Ir3Se2Te4 (C2/m)

The starting structure is a calculated one, made by putting other elements into a structure from the Materials Project or the Crystallography Open Database and relaxing it with the learned potential PET-OMat.

How was it computed?
VASP relaxed the cell in r2SCAN, with PBE PAW potentials (Se, Te, Ir), a 450 eV cutoff, Gaussian smearing of 0.1 eV. A copy was also relaxed with PBEsol (VASP), the machine-learned potential SevenNet-l3i5 and N12 (VASP).

Computing times, on virtual CPUs of a shared Intel Xeon server
Method | k-points | One run
r2SCAN (VASP) | 7×6×7 | not given
r2SCAN (GPAW) | 7×6×7 | 6.9 min on 8 CPUs
PBEsol (VASP) | 7×6×7 | not given
N12 (VASP) | 7×6×7 | not given
r2SCAN-L (VASP) | 7×6×7 | not given
HSE06 (VASP) | 8×6×8 | not given
SevenNet-l3i5 | n/a | under 1 s on 1 CPU
One run is the wall time to compute the 9-atom cell from scratch, at fixed geometry with those k-points, plus any analysis of its bands, orbitals and charges, which differs between methods. HSE06 (VASP) takes its exact exchange from every second k-point along each axis.

N12 is a nonseparable gradient functional of the Minnesota family, fitted to molecules and solids. The density of states is a broadened average over interpolated bands, and can be 20% or more from the value at the Fermi level itself.

Where are the atoms?
data_Ir3Se2Te4
_symmetry_space_group_name_H-M 'C2/m'
_symmetry_Int_Tables_number 12
_cell_length_a 19.581
_cell_length_b 3.942
_cell_length_c 5.276
_cell_angle_alpha 90
_cell_angle_beta 92.36
_cell_angle_gamma 90
loop_
_atom_site_label
_atom_site_fract_x
_atom_site_fract_y
_atom_site_fract_z
Se1 0.1192 0 0.2132
Te1 0.22 0 0.7413
Te2 0.4547 0 0.2789
Ir1 0 0 0
Ir2 0.341 0 0.5136

What does the calculation predict?
Property | r2SCAN | PBEsol | SevenNet-l3i5 | N12
Formation energy (eV/atom) | −0.387 | −0.329 | −0.300 | −0.306
Volume per atom (Å³) | 22.61 | 22.02 | 23.00 | 22.01
Bulk modulus (GPa) | n/a | n/a | 81 | n/a
Density of states at E_F (states/eV per atom) | 0.18 | 0.18 | n/a | 0.18

It has no band gap in r2SCAN. It has none in HSE06 either.

What is known of its stability?
At 0 K, SevenNet-l3i5 finds no imaginary vibration in a supercell of 72 atoms.